Relaxed structures: Sn2GeSi

Films of Sn2GeSi with (010) faces were cut to different thicknesses. Each has the bulk's composition, and bare surfaces. Indices refer to the conventional cell of the ordered crystal (Cm). The in-plane lattice was held at the bulk's, and all atoms relaxed.

Sn2GeSi (Cm), relaxed in revPBE (SIESTA):
{"group": "Cm", "cell": {"a": 6.189, "b": 5.643, "c": 6.241, "beta": 117.81}, "sites": [["Ge", "2a", 0.475, 0.5, 0.9782], ["Si", "2a", 0.0745, 0.5, 0.5731], ["Sn", "2a", 0.0742, 0.5, 0.1237], ["Sn", "2a", 0.1263, 0, 0.575]]}

The (010) surface of Sn2GeSi (Cm), 5.5 Å film, relaxed in PBEsol (GPAW):
8
Lattice="6.0278 -0.0058 0 -2.8252 5.2774 0 0 0 15.7437" pbc="T T F"
Sn 1.061 3.226 5.984
Ge 4.009 2.71 6.253
Sn 0.982 0.257 7.014
Si 3.98 0.39 7.349
Si 2.567 3.029 8.395
Sn -0.431 2.896 8.73
Ge 5.421 0.071 9.49
Sn 2.474 0.588 9.759

The (010) surface of Sn2GeSi (Cm), 5.5 Å film, relaxed in revPBE (SIESTA):
8
Lattice="6.2415 0.0173 0 -2.9049 5.4683 0 0 0 15.7437" pbc="T T F"
Sn 1.12 3.407 5.912
Ge 4.153 2.781 6.191
Sn 1.021 0.257 7.025
Si 4.119 0.43 7.399
Si 2.666 3.164 8.344
Sn -0.431 2.991 8.719
Ge 5.605 0.046 9.552
Sn 2.572 0.672 9.832

The (010) surface of Sn2GeSi (Cm), 8.2 Å film, relaxed in PBEsol (GPAW):
12
Lattice="6.0278 -0.0058 0 -2.8252 5.2774 0 0 0 18.4874" pbc="T T F"
Sn 0.623 0.144 6.447
Ge -1.367 2.576 6.416
Si 3.313 0.524 6.525
Sn 1.519 3.248 6.502
Ge -0.002 0.044 9.244
Sn 2.89 0.655 9.244
Sn -0.907 2.865 9.244
Si 1.853 3.219 9.244
Sn 0.623 0.144 12.041
Si 3.313 0.524 11.962
Sn 1.519 3.248 11.985
Ge -1.367 2.576 12.072

The (010) surface of Sn2GeSi (Cm), 8.2 Å film, relaxed in revPBE (SIESTA):
12
Lattice="6.2415 0.0173 0 -2.9049 5.4683 0 0 0 18.4874" pbc="T T F"
Sn 0.686 0.117 6.345
Ge 4.844 2.615 6.326
Sn 1.557 3.413 6.447
Si 3.419 0.554 6.509
Sn 2.94 0.805 9.244
Sn -0.901 3 9.244
Si 1.898 3.408 9.244
Ge -2.858 5.464 9.244
Si 3.419 0.554 11.978
Sn 1.557 3.413 12.04
Sn 0.686 0.117 12.142
Ge 4.844 2.615 12.162

The (010) surface of Sn2GeSi (Cm), 11.0 Å film, relaxed in PBEsol (GPAW):
16
Lattice="6.0278 -0.0058 0 -2.8252 5.2774 0 0 0 21.2312" pbc="T T F"
Sn 0.56 0.192 6.322
Ge 4.539 2.644 6.545
Sn 1.452 3.183 6.577
Si 3.325 0.478 6.679
Ge 0.038 0.075 9.095
Si 2.004 3.147 9.245
Sn 2.968 0.575 9.312
Sn -0.852 2.879 9.268
Sn 1.555 3.214 11.919
Sn 0.561 0.24 11.963
Si 3.417 0.509 11.987
Ge -1.374 2.714 12.137
Si 1.912 3.117 14.552
Ge 5.952 0.005 14.686
Sn 2.865 0.545 14.655
Sn -0.853 2.83 14.909

The (010) surface of Sn2GeSi (Cm), 11.0 Å film, relaxed in revPBE (SIESTA):
16
Lattice="6.2415 0.0173 0 -2.9049 5.4683 0 0 0 21.2312" pbc="T T F"
Sn 0.614 0.211 6.136
Ge 4.698 2.708 6.36
Sn 1.489 3.37 6.497
Si 3.405 0.528 6.606
Ge -2.803 5.462 9.011
Sn -0.825 2.929 9.178
Si 2.071 3.301 9.225
Sn 3.03 0.69 9.293
Sn 1.578 3.425 11.938
Si 3.523 0.567 12.007
Sn 0.628 0.195 12.053
Ge -1.351 2.728 12.22
Si 1.952 3.263 14.625
Sn 2.941 0.635 14.734
Ge 3.246 5.442 14.871
Sn -0.839 2.945 15.095
